Relaxed structures: Ga4TeSe3

Biaxial strain was applied to Ga4TeSe3 in the (0001) plane. Positive strain is tensile. The atoms and the rest of the lattice relaxed, so that the only stress is the imposed one.

Ga4TeSe3 (P3m1), +0.8% biaxial strain in the (0001) plane, relaxed in PBE+D3(BJ):
{"group": "P3m1", "cell": {"a": 3.888, "c": 15.904}, "sites": [["Ga", "1a", 0, 0, 0.0809], ["Ga", "1a", 0, 0, 0.9269], ["Ga", "1c", "2/3", "1/3", 0.4158], ["Ga", "1c", "2/3", "1/3", 0.5691], ["Se", "1b", "1/3", "2/3", 0.3451], ["Se", "1c", "2/3", "1/3", 0.1512], ["Se", "1c", "2/3", "1/3", 0.8561], ["Te", "1b", "1/3", "2/3", 0.6548]]}

Ga4TeSe3 (P3m1), +1.6% biaxial strain in the (0001) plane, relaxed in PBE+D3(BJ):
{"group": "P3m1", "cell": {"a": 3.919, "c": 15.816}, "sites": [["Ga", "1a", 0, 0, 0.0815], ["Ga", "1a", 0, 0, 0.9265], ["Ga", "1c", "2/3", "1/3", 0.4152], ["Ga", "1c", "2/3", "1/3", 0.5695], ["Se", "1b", "1/3", "2/3", 0.345], ["Se", "1c", "2/3", "1/3", 0.1512], ["Se", "1c", "2/3", "1/3", 0.8563], ["Te", "1b", "1/3", "2/3", 0.6547]]}

Ga4TeSe3 (P3m1), +2.4% biaxial strain in the (0001) plane, relaxed in PBE+D3(BJ):
{"group": "P3m1", "cell": {"a": 3.949, "c": 15.701}, "sites": [["Ga", "1a", 0, 0, 0.0823], ["Ga", "1a", 0, 0, 0.926], ["Ga", "1c", "2/3", "1/3", 0.4144], ["Ga", "1c", "2/3", "1/3", 0.57], ["Se", "1b", "1/3", "2/3", 0.3448], ["Se", "1c", "2/3", "1/3", 0.1515], ["Se", "1c", "2/3", "1/3", 0.8564], ["Te", "1b", "1/3", "2/3", 0.6548]]}

Ga4TeSe3 (P3m1), +2.4% biaxial strain in the (0001) plane, other dimensions held, relaxed in PBE+D3(BJ):
{"group": "P3m1", "cell": {"a": 3.949, "c": 15.992}, "sites": [["Ga", "1a", 0, 0, 0.0808], ["Ga", "1a", 0, 0, 0.927], ["Ga", "1c", "2/3", "1/3", 0.4159], ["Ga", "1c", "2/3", "1/3", 0.569], ["Se", "1b", "1/3", "2/3", 0.3472], ["Se", "1c", "2/3", "1/3", 0.1492], ["Se", "1c", "2/3", "1/3", 0.8582], ["Te", "1b", "1/3", "2/3", 0.6526]]}
